Relaxed structures: GaAlNAs

In GaAlNAs, one Ga atom in 7 was replaced by Si, Fe or Pb. All runs used one cell of 28 atoms, in which the atoms and the lattice relaxed.

Si substituting for Ga in GaAlNAs (R3m), 1 in 7, relaxed in PBE (VASP):
{"group": "R3", "cell": {"a": 9.44, "c": 18.048}, "sites": [["Al", "3a", 0, 0, 0.2711], ["Al", "9b", 0.0501, 0.8037, 0.9354], ["Al", "9b", 0.1435, 0.4303, 0.2709], ["As", "3a", 0, 0, 0.4075], ["As", "9b", 0.0514, 0.812, 0.0723], ["As", "9b", 0.147, 0.4351, 0.4107], ["Ga", "9b", 0.0464, 0.8087, 0.4693], ["Ga", "9b", 0.1471, 0.4301, 0.8027], ["N", "3a", 0, 0, 0.9031], ["N", "9b", 0.0442, 0.8086, 0.5801], ["N", "9b", 0.1434, 0.4309, 0.9134], ["Si", "3a", 0, 0, 0.8037]]}

Fe substituting for Ga in GaAlNAs (R3m), 1 in 7, spin-polarized, relaxed in PBE (VASP):
{"group": "R3", "cell": {"a": 9.122, "c": 18.5}, "sites": [["Al", "3a", 0, 0, 0.8719], ["Al", "9b", 0.0486, 0.236, 0.5407], ["Al", "9b", 0.1452, 0.7144, 0.8751], ["As", "3a", 0, 0, 0.7356], ["As", "9b", 0.0332, 0.2008, 0.405], ["As", "9b", 0.1476, 0.7302, 0.7385], ["Fe", "3a", 0, 0, 0.3203], ["Ga", "9b", 0.0613, 0.2452, 0.0059], ["Ga", "9b", 0.1449, 0.7313, 0.3397], ["N", "3a", 0, 0, 0.2187], ["N", "9b", 0.0446, 0.2357, 0.8976], ["N", "9b", 0.1439, 0.7158, 0.2321]]}

Pb substituting for Ga in GaAlNAs (R3m), 1 in 7, relaxed in PBE (VASP):
{"group": "R3", "cell": {"a": 9.235, "c": 19.119}, "sites": [["Al", "3a", 0, 0, 0.2691], ["Al", "9b", 0.0451, 0.8141, 0.9422], ["Al", "9b", 0.1436, 0.4264, 0.2657], ["As", "3a", 0, 0, 0.406], ["As", "9b", 0.0472, 0.8035, 0.076], ["As", "9b", 0.1201, 0.4026, 0.3936], ["Ga", "9b", 0.0545, 0.8124, 0.473], ["Ga", "9b", 0.1432, 0.428, 0.8053], ["N", "3a", 0, 0, 0.9416], ["N", "9b", 0.0536, 0.8124, 0.578], ["N", "9b", 0.144, 0.4271, 0.9104], ["Pb", "3a", 0, 0, 0.8007]]}
